Computed properties of Ta2TiPtSi4 (Pm)

Ta2TiPtSi4 was built from Ti3PtSi4 (Pm; itself made from TiSi by substitution) by replacing 66.7% of the Ti by Hf in an ordered pattern, then replacing Hf by Ta.

VASP relaxed the cell in r2SCAN, with PBE PAW potentials (Si, Ti_sv, Ta_pv, Pt), a 450 eV cutoff, Gaussian smearing of 0.1 eV. A copy was also relaxed with PBEsol (VASP) and the machine-learned potential SevenNet-0.

Computing times, on virtual CPUs of a shared Intel Xeon server
Method | k-points | One run
r2SCAN (VASP) | 8×10×6 | not given
r2SCAN (GPAW) | 8×10×6 | 6.2 min on 8 CPUs
PBEsol (VASP) | 8×10×6 | not given
rSCAN (VASP) | 8×10×6 | not given
SevenNet-0 | n/a | under 1 s on 1 CPU
One run is the wall time to compute the 8-atom cell from scratch, at fixed geometry with those k-points, plus any analysis of its bands, orbitals and charges, which differs between methods.

The density of states is a broadened average over interpolated bands, and can be 20% or more from the value at the Fermi level itself.

data_Ta2TiPtSi4
_symmetry_space_group_name_H-M 'Pm'
_symmetry_Int_Tables_number 6
_cell_length_a 4.983
_cell_length_b 3.71
_cell_length_c 6.822
_cell_angle_alpha 90
_cell_angle_beta 100.21
_cell_angle_gamma 90
loop_
_atom_site_label
_atom_site_fract_x
_atom_site_fract_y
_atom_site_fract_z
Si1 0.8131 0.5 0.5389
Si2 0.0554 0 0.4051
Si3 0.4161 0 0.9508
Si4 0.7135 0.5 0.0369
Ta1 0.3333 0.5 0.6764
Ti1 0.8975 0 0.8115
Ta2 0.225 0.5 0.1556
Pt1 0.546 0 0.4248

Formation energy (eV/atom): r2SCAN gives −0.407, PBEsol gives −0.469, SevenNet-0 gives −0.534
Volume per atom (Å³): r2SCAN gives 15.52, PBEsol gives 15.04, SevenNet-0 gives 15.62
Bulk modulus (GPa): SevenNet-0 gives 143
Density of states at E_F (states/eV per atom): r2SCAN gives 0.36, PBEsol gives 0.45

It has no band gap in r2SCAN, and the states at the Fermi level are mainly Ta d and Ti d.

At 0 K, SevenNet-0 finds it unstable, with imaginary vibration in a supercell of 64 atoms (down to 29i cm⁻¹).